Relaxed structures: NaLiNb2O6

One point defect at a time was put into NaLiNb2O6: Na-on-Li antisite; O vacancy (4-fold site); Li interstitial. The perfect cell has 40 atoms. Its lattice was held, and the atoms relaxed.

A neutral O vacancy (4-fold site) in NaLiNb2O6 (R3), 40-atom cell, relaxed in r2SCAN:
39
Lattice="0 6.166 4.6235 -5.3399 -3.083 4.6235 5.3399 -3.083 4.6235" pbc="T T T"
Na 0.026 -0.015 3.221
O -1.151 -1.913 3.714
O 2.323 0.02 3.663
O -1.066 1.953 3.741
Nb -5.329 -3.086 4.627
Nb -0.011 -3.082 4.64
Nb -2.679 1.527 4.65
Nb 2.544 1.554 4.705
Li 2.718 -1.572 5.237
Li -2.678 -1.566 5.295
Li -0.091 3.161 5.27
O -1.616 -3.337 5.981
O 3.725 -3.344 5.999
O -4.758 -1.571 6.01
O 3.734 0.255 5.958
O -2.089 3.073 6.005
O 1.04 4.881 5.998
O 0.536 -1.589 6.063
O -1.674 0.244 6.055
O 1.143 1.292 6.091
Nb -0.04 -0.021 6.916
Na -0.039 -3.048 7.943
Na 2.639 1.527 7.94
Na -2.654 1.557 7.885
O -1.142 -5.006 8.336
O -3.795 -0.341 8.337
O -0.406 1.499 8.337
O -3.743 3.489 8.347
O 2.235 -3.145 8.36
O 1.464 -0.43 8.388
O 4.891 1.486 8.358
O 1.606 3.555 8.373
Li 0.025 0.047 9.953
O 1.06 -1.809 10.649
O -2.035 -0.01 10.593
O 1.035 1.806 10.627
Nb -0.016 -3.09 11.515
Nb -2.654 1.524 11.504
Nb 2.668 1.552 11.526

A neutral Li interstitial in NaLiNb2O6 (R3), 40-atom cell, spin-polarized, relaxed in r2SCAN:
{"group": "R3", "cell": {"a": 10.68, "c": 13.871}, "sites": [["Li", "3a", 0, 0, 0.6591], ["Li", "3a", 0, 0, 0.8159], ["Li", "9b", 0.0034, 0.5014, 0.7816], ["Na", "3a", 0, 0, 0.2497], ["Na", "9b", 0.166, 0.8323, 0.5929], ["Nb", "3a", 0, 0, 0.0067], ["Nb", "3a", 0, 0, 0.4748], ["Nb", "9b", 0.0049, 0.5032, 0.4966], ["Nb", "9b", 0.1688, 0.8272, 0.3268], ["O", "9b", 0.0007, 0.6985, 0.7345], ["O", "9b", 0.0024, 0.1862, 0.7341], ["O", "9b", 0.0031, 0.294, 0.2319], ["O", "9b", 0.0049, 0.7893, 0.2315], ["O", "9b", 0.0295, 0.1678, 0.3986], ["O", "9b", 0.0407, 0.8794, 0.9037], ["O", "9b", 0.1648, 0.1207, 0.5667], ["O", "9b", 0.1684, 0.0293, 0.0718]]}

A neutral Li interstitial in NaLiNb2O6 (R3), 40-atom cell, spin-polarized, relaxed in PBEsol:
{"group": "R3", "cell": {"a": 10.673, "c": 13.813}, "sites": [["Li", "3a", 0, 0, 0.659], ["Li", "3a", 0, 0, 0.8164], ["Li", "9b", 0.0034, 0.5023, 0.7803], ["Na", "3a", 0, 0, 0.2467], ["Na", "9b", 0.1657, 0.8318, 0.5896], ["Nb", "3a", 0, 0, 0.0065], ["Nb", "3a", 0, 0, 0.4742], ["Nb", "9b", 0.0056, 0.5035, 0.4953], ["Nb", "9b", 0.1692, 0.8279, 0.3255], ["O", "9b", 0.0008, 0.7003, 0.7356], ["O", "9b", 0.0022, 0.1868, 0.7352], ["O", "9b", 0.0034, 0.2931, 0.233], ["O", "9b", 0.0045, 0.7873, 0.2328], ["O", "9b", 0.0305, 0.1682, 0.399], ["O", "9b", 0.0427, 0.8812, 0.9053], ["O", "9b", 0.1646, 0.1197, 0.5666], ["O", "9b", 0.1684, 0.0301, 0.0735]]}
